Tetragonal Mn6Mg2CN from first principles

Mn6Mg2CN was modelled from Mn6Zn2CN (P4/mmm) by replacing Zn by Hg, then replacing Hg by Mg.

How was it computed?
PBE: plane-wave DFT (VASP), gave the structure
PET-OMat-S: machine-learned potential, relaxed for itself
TPSS: meta-GGA DFT (VASP), at the PBE geometry

Computing times, on virtual CPUs of a shared server
Method | k-points | One run
PBE (VASP) | 8×8×4 | 3.9 min on 4 CPUs
TPSS (VASP) | 8×8×4 | 12 min on 4 CPUs
PET-OMat-S | n/a | 1.1 s on 1 CPU
One run is the wall time to compute the 10-atom cell from scratch, at fixed geometry with those k-points, plus any analysis of its bands, orbitals and charges, which differs between methods.

The formation energy's elemental references include diamond-cubic C and antiferromagnetic fcc Mn. The spins were started parallel, and another order may lie lower.

What does the calculation predict?
Method | Formation energy (eV/atom) | Spin moment per atom (μB) | Volume per atom (Å³) | Bulk modulus (GPa)
PBE | −0.086 | 0.99 | 11.51 | n/a
PET-OMat-S | −0.133 | n/a | 11.68 | 97
TPSS | n/a | 1.28 | n/a | n/a

It has no band gap in PBE, and the states at the Fermi level are mainly Mn d.

What is known of its stability?
At 0 K, PET-OMat-S finds no imaginary vibration in a supercell of 40 atoms.

Where are the atoms?
The crystal is tetragonal (P4/mmm). Its primitive cell in JSON:
{"lattice_angstrom": [[3.8595, 0.0, 0.0], [0.0, 3.8595, 0.0], [0.0, 0.0, 7.7286]], "species": ["C", "N", "Mn", "Mn", "Mn", "Mn", "Mn", "Mn", "Mg", "Mg"], "fractional": [[0.0, 0.0, 0.5], [0.0, 0.0, 0.0], [0.0, 0.0, 0.2463], [0.0, 0.0, 0.7537], [0.0, 0.5, 0.0], [0.0, 0.5, 0.5], [0.5, 0.0, 0.0], [0.5, 0.0, 0.5], [0.5, 0.5, 0.2521], [0.5, 0.5, 0.7479]]}